Crystal record: Sr2In2Bi (Cmmm)

Sr2In2Bi was built from Sr2Sn2Bi (Cmmm) by replacing Sn by In.

Structure relaxed by r2SCAN in our DFT code. Relaxed separately: PBEsol (our DFT code) and the machine-learned potential MACE-MPA-0.

Computing times, on virtual CPUs of a shared Intel Xeon server
Method | k-points | One run
r2SCAN (our DFT code) | 8×8×8 | 93 s on 2 CPUs
r2SCAN (VASP) | 8×8×8 | not given
PBEsol (our DFT code) | 8×8×8 | 1.7 min on 1 CPU
mBEEF (VASP) | 8×8×8 | not given
LAK (VASP) | 8×8×8 | not given
HSE06 (our DFT code) | 7×7×7 | 2.1 min on 6 CPUs
MACE-MPA-0 | n/a | under 1 s on 1 CPU
One run is the wall time to compute the 5-atom cell from scratch, at fixed geometry with those k-points, plus any analysis of its bands, orbitals and charges, which differs between methods.

A machine-learned potential finds that this structure, once disturbed, distorts and gains at least 26 meV per atom. The density of states is a broadened average over interpolated bands, and can be 20% or more from the value at the Fermi level itself.

Property | Method and value
Formation energy (eV/atom) | r2SCAN gives −0.654, PBEsol gives −0.560, MACE-MPA-0 gives −0.544
Volume per atom (Å³) | r2SCAN gives 32.56, PBEsol gives 31.21, MACE-MPA-0 gives 32.89
Bulk modulus (GPa) | MACE-MPA-0 gives 29
Density of states at E_F (states/eV per atom) | r2SCAN gives 0.43, PBEsol gives 0.46
Highest phonon at Γ (cm⁻¹) | PBEsol gives 171, MACE-MPA-0 gives 147

It has no band gap in r2SCAN. It has none in HSE06 either. Local-orbital BLYP in the program SIESTA disagrees on the volume per atom, giving 35.59 Å³.

At 0 K, MACE-MPA-0 finds it unstable, with imaginary vibration in a supercell of 20 atoms (down to 55i cm⁻¹).

The crystal is orthorhombic, Cmmm (No. 65), with a = 4.810 Å, b = 16.442 Å, c = 4.117 Å. Its sites are Sr 4i (0, 0.1140, 0); In 4j (0, 0.2972, 1/2); Bi 2c (0, 1/2, 1/2).